Relaxed structures: Ba2As

In Ba2As, every As atom was replaced by P or Sb. Each began in the structure of Ba2As, and the atoms and the lattice relaxed within its symmetry.

Ba2As (Fm-3m), relaxed in LDA (ABINIT):
{"group": "Fm-3m", "cell": {"a": 7.65}, "sites": [["As", "4a", 0, 0, 0], ["Ba", "8c", 0.25, 0.25, 0.25]]}

Ba2As (Fm-3m), relaxed in rSCAN (GPAW):
{"group": "Fm-3m", "cell": {"a": 7.881}, "sites": [["As", "4a", 0, 0, 0], ["Ba", "8c", 0.25, 0.25, 0.25]]}

Ba2As (Fm-3m), relaxed in TM (VASP):
{"group": "Fm-3m", "cell": {"a": 7.778}, "sites": [["As", "4a", 0, 0, 0], ["Ba", "8c", 0.25, 0.25, 0.25]]}

Ba2As (Fm-3m), relaxed in HSE06 (VASP):
{"group": "Fm-3m", "cell": {"a": 7.825}, "sites": [["As", "4a", 0, 0, 0], ["Ba", "8c", 0.25, 0.25, 0.25]]}

Ba2As (Fm-3m), relaxed in HSEsol (VASP):
{"group": "Fm-3m", "cell": {"a": 7.73}, "sites": [["As", "4a", 0, 0, 0], ["Ba", "8c", 0.25, 0.25, 0.25]]}

Ba2P (Fm-3m), relaxed in PBEsol (VASP):
{"group": "Fm-3m", "cell": {"a": 7.547}, "sites": [["Ba", "8c", 0.25, 0.25, 0.25], ["P", "4a", 0, 0, 0]]}

Ba2P (Fm-3m), relaxed in LDA (ABINIT):
{"group": "Fm-3m", "cell": {"a": 7.489}, "sites": [["Ba", "8c", 0.25, 0.25, 0.25], ["P", "4a", 0, 0, 0]]}

Ba2P (Fm-3m), relaxed in rSCAN (GPAW):
{"group": "Fm-3m", "cell": {"a": 7.713}, "sites": [["Ba", "8c", 0.25, 0.25, 0.25], ["P", "4a", 0, 0, 0]]}

Ba2P (Fm-3m), relaxed in TM (VASP):
{"group": "Fm-3m", "cell": {"a": 7.61}, "sites": [["Ba", "8c", 0.25, 0.25, 0.25], ["P", "4a", 0, 0, 0]]}

Ba2P (Fm-3m), relaxed in HSE06 (VASP):
{"group": "Fm-3m", "cell": {"a": 7.659}, "sites": [["Ba", "8c", 0.25, 0.25, 0.25], ["P", "4a", 0, 0, 0]]}

Ba2P (Fm-3m), relaxed in HSEsol (VASP):
{"group": "Fm-3m", "cell": {"a": 7.574}, "sites": [["Ba", "8c", 0.25, 0.25, 0.25], ["P", "4a", 0, 0, 0]]}

Ba2Sb (Fm-3m), relaxed in PBEsol (VASP):
{"group": "Fm-3m", "cell": {"a": 8.117}, "sites": [["Ba", "8c", 0.25, 0.25, 0.25], ["Sb", "4a", 0, 0, 0]]}

Ba2Sb (Fm-3m), relaxed in LDA (ABINIT):
{"group": "Fm-3m", "cell": {"a": 8.032}, "sites": [["Ba", "8c", 0.25, 0.25, 0.25], ["Sb", "4a", 0, 0, 0]]}

Ba2Sb (Fm-3m), relaxed in rSCAN (GPAW):
{"group": "Fm-3m", "cell": {"a": 8.277}, "sites": [["Ba", "8c", 0.25, 0.25, 0.25], ["Sb", "4a", 0, 0, 0]]}

Ba2Sb (Fm-3m), relaxed in TM (VASP):
{"group": "Fm-3m", "cell": {"a": 8.171}, "sites": [["Ba", "8c", 0.25, 0.25, 0.25], ["Sb", "4a", 0, 0, 0]]}

Ba2Sb (Fm-3m), relaxed in HSE06 (VASP):
{"group": "Fm-3m", "cell": {"a": 8.225}, "sites": [["Ba", "8c", 0.25, 0.25, 0.25], ["Sb", "4a", 0, 0, 0]]}

Ba2Sb (Fm-3m), relaxed in HSEsol (VASP):
{"group": "Fm-3m", "cell": {"a": 8.134}, "sites": [["Ba", "8c", 0.25, 0.25, 0.25], ["Sb", "4a", 0, 0, 0]]}

Ba2Sb (Fm-3m), held on the lattice of Ba2As, relaxed in r2SCAN (VASP):
{"group": "Fm-3m", "cell": {"a": 7.845}, "sites": [["Ba", "8c", 0.25, 0.25, 0.25], ["Sb", "4a", 0, 0, 0]]}

Ba2Sb (Fm-3m), held on the lattice of Ba2As, relaxed in PBEsol (VASP):
{"group": "Fm-3m", "cell": {"a": 7.723}, "sites": [["Ba", "8c", 0.25, 0.25, 0.25], ["Sb", "4a", 0, 0, 0]]}

Ba2Sb (Fm-3m), held on the lattice of Ba2As, relaxed in LDA (ABINIT):
{"group": "Fm-3m", "cell": {"a": 7.651}, "sites": [["Ba", "8c", 0.25, 0.25, 0.25], ["Sb", "4a", 0, 0, 0]]}

Ba2Sb (Fm-3m), held on the lattice of Ba2As, relaxed in rSCAN (GPAW):
{"group": "Fm-3m", "cell": {"a": 7.881}, "sites": [["Ba", "8c", 0.25, 0.25, 0.25], ["Sb", "4a", 0, 0, 0]]}

Ba2Sb (Fm-3m), held on the lattice of Ba2As, relaxed in TM (VASP):
{"group": "Fm-3m", "cell": {"a": 7.778}, "sites": [["Ba", "8c", 0.25, 0.25, 0.25], ["Sb", "4a", 0, 0, 0]]}

Ba2Sb (Fm-3m), held on the lattice of Ba2As, relaxed in HSE06 (VASP):
{"group": "Fm-3m", "cell": {"a": 7.825}, "sites": [["Ba", "8c", 0.25, 0.25, 0.25], ["Sb", "4a", 0, 0, 0]]}

Ba2Sb (Fm-3m), held on the lattice of Ba2As, relaxed in HSEsol (VASP):
{"group": "Fm-3m", "cell": {"a": 7.731}, "sites": [["Ba", "8c", 0.25, 0.25, 0.25], ["Sb", "4a", 0, 0, 0]]}
